Relaxed structures: CuAl2O4

A uniaxial stress strained CuAl2O4 along [111]. Positive strain is tensile. The atoms and the rest of the lattice relaxed, so that the only stress is the imposed one.

CuAl2O4 (Fd-3m), spin-polarized, relaxed in PBEsol (VASP):
{"group": "Fd-3m", "origin": 2, "cell": {"a": 8.084}, "sites": [["Al", "16c", 0, 0, 0], ["Cu", "8b", 0.125, 0.125, 0.625], ["O", "32e", 0.0142, 0.0142, 0.2358]]}

CuAl2O4 (Fd-3m), -1% uniaxial strain along [111], spin-polarized, relaxed in PBEsol (VASP):
{"group": "R-3m", "cell": {"a": 5.735, "c": 13.861}, "sites": [["Al", "3a", 0, 0, 0], ["Al", "9d", 0, 0.5, 0.5], ["Cu", "6c", 0, 0, 0.3767], ["O", "6c", 0, 0, 0.2367], ["O", "18h", 0.0384, 0.5192, 0.7548]]}

CuAl2O4 (Fd-3m), -0.5% uniaxial strain along [111], spin-polarized, relaxed in PBEsol (VASP):
{"group": "R-3m", "cell": {"a": 5.725, "c": 13.931}, "sites": [["Al", "3a", 0, 0, 0], ["Al", "9d", 0, 0.5, 0.5], ["Cu", "6c", 0, 0, 0.3758], ["O", "6c", 0, 0, 0.2362], ["O", "18h", 0.0381, 0.5191, 0.7548]]}

CuAl2O4 (Fd-3m), +0.5% uniaxial strain along [111], spin-polarized, relaxed in PBEsol (VASP):
{"group": "R-3m", "cell": {"a": 5.707, "c": 14.071}, "sites": [["Al", "3b", 0, 0, 0.5], ["Al", "9e", 0, 0.5, 0], ["Cu", "6c", 0, 0, 0.1258], ["O", "6c", 0, 0, 0.2646], ["O", "18h", 0.0375, 0.5188, 0.2547]]}

CuAl2O4 (Fd-3m), +1% uniaxial strain along [111], spin-polarized, relaxed in PBEsol (VASP):
{"group": "R-3m", "cell": {"a": 5.698, "c": 14.141}, "sites": [["Al", "3a", 0, 0, 0], ["Al", "9d", 0, 0.5, 0.5], ["Cu", "6c", 0, 0, 0.3734], ["O", "6c", 0, 0, 0.235], ["O", "18h", 0.0372, 0.5186, 0.7546]]}

CuAl2O4 (Fd-3m), +1% uniaxial strain along [111], other dimensions held, spin-polarized, relaxed in PBEsol (VASP):
{"group": "R-3m", "cell": {"a": 5.716, "c": 14.141}, "sites": [["Al", "3a", 0, 0, 0], ["Al", "9d", 0, 0.5, 0.5], ["Cu", "6c", 0, 0, 0.3738], ["O", "6c", 0, 0, 0.2351], ["O", "18h", 0.0376, 0.5188, 0.7547]]}
